Relaxed structures: Pb3ZrTi2O9

Biaxial strain was applied to Pb3ZrTi2O9 in the (001) plane. Positive strain is tensile. Indices refer to the conventional cell of the ordered crystal (Pmm2). On the tetragonal axes of the simpler crystal in which Ti and Zr aren't told apart, (001) is of the type {001}. The atoms and the rest of the lattice relaxed, so that the only stress is the imposed one.

Pb3ZrTi2O9 (Pmm2), -0.8% biaxial strain in the (001) plane, relaxed in PBE (Quantum ESPRESSO):
{"group": "Pmm2", "cell": {"a": 3.915, "b": 11.658, "c": 4.763}, "sites": [["O", "1b", 0, 0.5, 0.531], ["O", "1c", 0.5, 0, 0.5211], ["O", "1d", 0.5, 0.5, 0.9979], ["O", "2g", 0, 0.1628, 0.5107], ["O", "2h", 0.5, 0.1636, 0.0387], ["O", "2h", 0.5, 0.3244, 0.5171], ["Pb", "1a", 0, 0, 0.8434], ["Pb", "2g", 0, 0.3267, 0.8457], ["Ti", "2h", 0.5, 0.1625, 0.4045], ["Zr", "1d", 0.5, 0.5, 0.4026]]}

Pb3ZrTi2O9 (Pmm2), +0.8% biaxial strain in the (001) plane, relaxed in PBE (Quantum ESPRESSO) (doubtful):
{"group": "Pmm2", "cell": {"a": 3.978, "b": 11.847, "c": 4.553}, "sites": [["O", "1b", 0, 0.5, 0.5265], ["O", "1c", 0.5, 0, 0.5179], ["O", "1d", 0.5, 0.5, 0.988], ["O", "2g", 0, 0.1627, 0.5093], ["O", "2h", 0.5, 0.1634, 0.0279], ["O", "2h", 0.5, 0.3239, 0.5139], ["Pb", "1a", 0, 0, 0.8513], ["Pb", "2g", 0, 0.3259, 0.8539], ["Ti", "2h", 0.5, 0.1625, 0.4107], ["Zr", "1d", 0.5, 0.5, 0.4143]]}

Pb3ZrTi2O9 (Pmm2), +1.6% biaxial strain in the (001) plane, relaxed in PBE (Quantum ESPRESSO) (doubtful):
{"group": "Pmm2", "cell": {"a": 4.01, "b": 11.941, "c": 4.45}, "sites": [["O", "1b", 0, 0.5, 0.5233], ["O", "1c", 0.5, 0, 0.516], ["O", "1d", 0.5, 0.5, 0.983], ["O", "2g", 0, 0.1627, 0.5083], ["O", "2h", 0.5, 0.1633, 0.0223], ["O", "2h", 0.5, 0.3236, 0.5119], ["Pb", "1a", 0, 0, 0.8557], ["Pb", "2g", 0, 0.3254, 0.8583], ["Ti", "2h", 0.5, 0.1625, 0.4143], ["Zr", "1d", 0.5, 0.5, 0.4214]]}

Pb3ZrTi2O9 (Pmm2), +1.6% biaxial strain in the (001) plane, other dimensions held, relaxed in PBE (Quantum ESPRESSO) (doubtful):
{"group": "Pmm2", "cell": {"a": 4.01, "b": 11.941, "c": 4.662}, "sites": [["O", "1b", 0, 0.5, 0.5254], ["O", "1c", 0.5, 0, 0.5191], ["O", "1d", 0.5, 0.5, 0.9981], ["O", "2g", 0, 0.1628, 0.512], ["O", "2h", 0.5, 0.1638, 0.0388], ["O", "2h", 0.5, 0.3241, 0.5155], ["Pb", "1a", 0, 0, 0.839], ["Pb", "2g", 0, 0.3262, 0.842], ["Ti", "2h", 0.5, 0.1627, 0.4101], ["Zr", "1d", 0.5, 0.5, 0.4111]]}
